Ag2InGaTe4 (Aem2)

This crystal was built from Ag2InGaTe4 (I-4; itself made from AgInTe2 by substitution) by rearranging the Ga and Ag atoms into a pattern of space group Aem2.

We optimised the atoms and lattice with plane-wave PBE in VASP, keeping the symmetry. For comparison we relaxed it with the machine-learned potential PET-OMat-S.

Computing times, on virtual CPUs of a shared server
Method | k-points | One run
PBE (VASP) | 5×5×4 | 3.3 min on 8 CPUs
PET-OMat-S | n/a | under 1 s on 1 CPU
One run is the wall time to compute the 16-atom cell from scratch, at fixed geometry with those k-points, plus any analysis of its bands, orbitals and charges, which differs between methods.

The density of states is a broadened average over interpolated bands, and can be 20% or more from the value at the Fermi level itself.

The crystal is orthorhombic (Aem2). Its primitive cell in POSCAR format:
Ag2InGaTe4
1.0
-3.2315 -3.2315 -6.4404
-3.2315 -3.2315 6.4404
-6.4464 6.4464 0
Ga Ag In Te
2 4 2 8
Direct
0.5119 0.9881 0.75
0.0119 0.4881 0.75
0.9906 0.5094 0.25
0.9989 0.0011 0.993
0.4989 0.5011 0.507
0.4906 0.0094 0.25
0.5006 0.4994 0.0035
0.0006 0.9994 0.4965
0.624 0.8837 0.9972
0.124 0.3837 0.5028
0.6203 0.3797 0.2563
0.1375 0.8625 0.7527
0.6375 0.3625 0.7473
0.1203 0.8797 0.2437
0.1163 0.376 0.9972
0.6163 0.876 0.5028

Property | PBE | PET-OMat-S
Formation energy (eV/atom) | −0.257 | −0.265
Volume per atom (Å³) | 33.54 | 33.62
Bulk modulus (GPa) | n/a | 36
Density of states within 0.4 eV of E_F (states/eV per atom) | 0.11 | n/a

It has no band gap in PBE.

At 0 K, PET-OMat-S finds no imaginary vibration in a supercell of 64 atoms. In PBE another ordering, of space group C2, lies 31 meV/atom lower.